Relaxed structures: LiFeAs

Films of LiFeAs with (100) faces were cut to different thicknesses. Each has the bulk's composition, and bare surfaces. The in-plane lattice was held at the bulk's, and all atoms relaxed.

LiFeAs (P4/nmm), spin-polarized, relaxed in PBE (GPAW):
{"group": "P4/nmm", "origin": 2, "cell": {"a": 3.783, "c": 6.155}, "sites": [["As", "2c", 0.25, 0.25, 0.7268], ["Fe", "2b", 0.25, 0.75, 0.5], ["Li", "2c", 0.25, 0.25, 0.166]]}

The (100) surface of LiFeAs (P4/nmm), 3.8 Å film, spin-polarized, relaxed in PBE (GPAW):
6
Lattice="3.783 0 0 0 6.1547 0 0 0 14.8904" pbc="T T F"
As 1.891 1.644 6.341
Li 1.891 5.235 6.635
Fe 0 3.009 6.722
Fe 1.891 3.146 8.169
Li 0 0.92 8.255
As 0 4.511 8.55

The (100) surface of LiFeAs (P4/nmm), 7.6 Å film, spin-polarized, relaxed in PBE (GPAW):
12
Lattice="3.783 0 0 0 6.1547 0 0 0 18.6712" pbc="T T F"
As 1.891 1.612 6.394
Li 1.891 5.128 6.537
Fe 0 2.894 6.804
Li 0 0.976 8.416
Fe 1.891 3.075 8.384
As 0 4.588 8.454
As 1.891 1.567 10.217
Fe 0 3.08 10.287
Li 1.891 5.179 10.255
Fe 1.891 3.261 11.867
Li 0 1.027 12.134
As 0 4.542 12.278
